Crystal record: Ti4C2SnP (P-6m2)

Ti4C2SnP was modelled from Ti4C2SbP (P-6m2) by replacing Sb by Sn.

How was it computed?
We optimised the atoms and lattice with plane-wave r2SCAN in our DFT code, keeping the symmetry. For comparison we relaxed it with PBEsol (our DFT code).

Computing times, on virtual CPUs of a shared AMD EPYC server
Method | k-points | One run
r2SCAN (our DFT code) | 14×14×3 | 66 s on 1 CPU
PBEsol (our DFT code) | 14×14×3 | 39 s on 1 CPU
r2SCAN-L (VASP) | 14×14×3 | not given
SCAN (VASP) | 14×14×3 | not given
HISS (our DFT code) | 11×11×3 | 62 s on 4 CPUs
HSE06 (our DFT code) | 11×11×3 | 52 s on 4 CPUs
One run is the wall time to compute the 8-atom cell from scratch, at fixed geometry with those k-points, plus any analysis of its bands, orbitals and charges, which differs between methods.

The formation energy's elemental references include diamond-cubic C and orthorhombic P. The resistivity is only the part that phonons cause in a perfect, ordered crystal, by the Boltzmann equation with harmonic phonons and no thermal expansion. In tests, half of 74 compounds measured 1.1 to 2 times r2SCAN's value, or 1.2 to 2.1 times PBEsol's, in part from their defects. A quarter measured more, carbides often several times as much, and a few about a third less than was computed. The mean over directions is the inverse of the mean conductivity, and is near a polycrystal's value.

Where are the atoms?
data_Ti4C2SnP
_symmetry_space_group_name_H-M 'P-6m2'
_symmetry_Int_Tables_number 187
_cell_length_a 3.177
_cell_length_b 3.177
_cell_length_c 12.576
_cell_angle_alpha 90
_cell_angle_beta 90
_cell_angle_gamma 120
loop_
_atom_site_label
_atom_site_fract_x
_atom_site_fract_y
_atom_site_fract_z
C1 0.3333 0.6667 0.2715
P1 0 0 0.5
Ti1 0.6667 0.3333 0.3651
Ti2 0 0 0.1845
Sn1 0.6667 0.3333 0

What does the calculation predict?
Method | Formation energy (eV/atom) | Volume per atom (Å³) | Resistivity from phonons at 300 K (mean over directions), in μΩ cm | Bulk modulus (GPa)
r2SCAN | −1.013 | 13.74 | 19.9 | n/a
PBEsol | −0.982 | 13.40 | 17.1 | 169

It has no band gap in r2SCAN, and the states at the Fermi level are mainly Ti d. It has none in HISS or HSE06 either.

What is known of its stability?
At 0 K, r2SCAN finds no imaginary vibration in a supercell of 400 atoms.